Relaxed structures: Ti2Au2AlTl

In Ti2Au2AlTl, every Tl atom was replaced by Ga or In. Each began in the structure of Ti2Au2AlTl, and the atoms and the lattice relaxed within its symmetry.

Ti2Au2AlTl (P-4m2), relaxed in LDA (GPAW):
{"group": "P-4m2", "cell": {"a": 4.321, "c": 6.142}, "sites": [["Al", "1d", 0, 0, 0.5], ["Au", "2g", 0, 0.5, 0.7284], ["Ti", "1a", 0, 0, 0], ["Ti", "1c", 0.5, 0.5, 0.5], ["Tl", "1b", 0.5, 0.5, 0]]}

Ti2Au2AlTl (P-4m2), relaxed in r2SCAN+rVV10 (VASP):
{"group": "P-4m2", "cell": {"a": 4.371, "c": 6.214}, "sites": [["Al", "1d", 0, 0, 0.5], ["Au", "2g", 0, 0.5, 0.7273], ["Ti", "1a", 0, 0, 0], ["Ti", "1c", 0.5, 0.5, 0.5], ["Tl", "1b", 0.5, 0.5, 0]]}

Ti2Au2AlTl (P-4m2), relaxed in MS1 (VASP):
{"group": "P-4m2", "cell": {"a": 4.375, "c": 6.201}, "sites": [["Al", "1d", 0, 0, 0.5], ["Au", "2g", 0, 0.5, 0.7288], ["Ti", "1a", 0, 0, 0], ["Ti", "1c", 0.5, 0.5, 0.5], ["Tl", "1b", 0.5, 0.5, 0]]}

Ti2Au2AlTl (P-4m2), relaxed in HSEsol+SOC (our DFT code):
{"group": "P-4m2", "cell": {"a": 4.326, "c": 6.145}, "sites": [["Al", "1d", 0, 0, 0.5], ["Au", "2g", 0, 0.5, 0.7295], ["Ti", "1a", 0, 0, 0], ["Ti", "1c", 0.5, 0.5, 0.5], ["Tl", "1b", 0.5, 0.5, 0]]}

Ti2Au2AlGa (P-4m2), relaxed in PBEsol (VASP):
{"group": "P-4m2", "cell": {"a": 4.261, "c": 6.027}, "sites": [["Al", "1d", 0, 0, 0.5], ["Au", "2g", 0, 0.5, 0.7467], ["Ga", "1b", 0.5, 0.5, 0], ["Ti", "1a", 0, 0, 0], ["Ti", "1c", 0.5, 0.5, 0.5]]}

Ti2Au2AlGa (P-4m2), relaxed in r2SCAN (our DFT code):
{"group": "P-4m2", "cell": {"a": 4.284, "c": 6.06}, "sites": [["Al", "1d", 0, 0, 0.5], ["Au", "2g", 0, 0.5, 0.7464], ["Ga", "1b", 0.5, 0.5, 0], ["Ti", "1a", 0, 0, 0], ["Ti", "1c", 0.5, 0.5, 0.5]]}

Ti2Au2AlGa (P-4m2), relaxed in r2SCAN+rVV10 (VASP):
{"group": "P-4m2", "cell": {"a": 4.272, "c": 6.05}, "sites": [["Al", "1d", 0, 0, 0.5], ["Au", "2g", 0, 0.5, 0.7464], ["Ga", "1b", 0.5, 0.5, 0], ["Ti", "1a", 0, 0, 0], ["Ti", "1c", 0.5, 0.5, 0.5]]}

Ti2Au2AlGa (P-4m2), relaxed in MS1 (VASP):
{"group": "P-4m2", "cell": {"a": 4.29, "c": 6.016}, "sites": [["Al", "1d", 0, 0, 0.5], ["Au", "2g", 0, 0.5, 0.7469], ["Ga", "1b", 0.5, 0.5, 0], ["Ti", "1a", 0, 0, 0], ["Ti", "1c", 0.5, 0.5, 0.5]]}

Ti2Au2AlGa (P-4m2), relaxed in HSEsol+SOC (our DFT code):
{"group": "P-4m2", "cell": {"a": 4.237, "c": 5.991}, "sites": [["Al", "1d", 0, 0, 0.5], ["Au", "2g", 0, 0.5, 0.747], ["Ga", "1b", 0.5, 0.5, 0], ["Ti", "1a", 0, 0, 0], ["Ti", "1c", 0.5, 0.5, 0.5]]}

Ti2Au2AlIn (P-4m2), relaxed in PBEsol (VASP):
{"group": "P-4m2", "cell": {"a": 4.34, "c": 6.151}, "sites": [["Al", "1d", 0, 0, 0.5], ["Au", "2g", 0, 0.5, 0.7345], ["In", "1b", 0.5, 0.5, 0], ["Ti", "1a", 0, 0, 0], ["Ti", "1c", 0.5, 0.5, 0.5]]}

Ti2Au2AlIn (P-4m2), relaxed in r2SCAN (our DFT code):
{"group": "P-4m2", "cell": {"a": 4.365, "c": 6.189}, "sites": [["Al", "1d", 0, 0, 0.5], ["Au", "2g", 0, 0.5, 0.7344], ["In", "1b", 0.5, 0.5, 0], ["Ti", "1a", 0, 0, 0], ["Ti", "1c", 0.5, 0.5, 0.5]]}

Ti2Au2AlIn (P-4m2), relaxed in LDA (GPAW):
{"group": "P-4m2", "cell": {"a": 4.303, "c": 6.101}, "sites": [["Al", "1d", 0, 0, 0.5], ["Au", "2g", 0, 0.5, 0.735], ["In", "1b", 0.5, 0.5, 0], ["Ti", "1a", 0, 0, 0], ["Ti", "1c", 0.5, 0.5, 0.5]]}

Ti2Au2AlIn (P-4m2), relaxed in r2SCAN+rVV10 (VASP):
{"group": "P-4m2", "cell": {"a": 4.353, "c": 6.177}, "sites": [["Al", "1d", 0, 0, 0.5], ["Au", "2g", 0, 0.5, 0.7341], ["In", "1b", 0.5, 0.5, 0], ["Ti", "1a", 0, 0, 0], ["Ti", "1c", 0.5, 0.5, 0.5]]}

Ti2Au2AlIn (P-4m2), relaxed in MS1 (VASP):
{"group": "P-4m2", "cell": {"a": 4.359, "c": 6.17}, "sites": [["Al", "1d", 0, 0, 0.5], ["Au", "2g", 0, 0.5, 0.7349], ["In", "1b", 0.5, 0.5, 0], ["Ti", "1a", 0, 0, 0], ["Ti", "1c", 0.5, 0.5, 0.5]]}

Ti2Au2AlIn (P-4m2), relaxed in HSEsol+SOC (our DFT code):
{"group": "P-4m2", "cell": {"a": 4.314, "c": 6.114}, "sites": [["Al", "1d", 0, 0, 0.5], ["Au", "2g", 0, 0.5, 0.7355], ["In", "1b", 0.5, 0.5, 0], ["Ti", "1a", 0, 0, 0], ["Ti", "1c", 0.5, 0.5, 0.5]]}
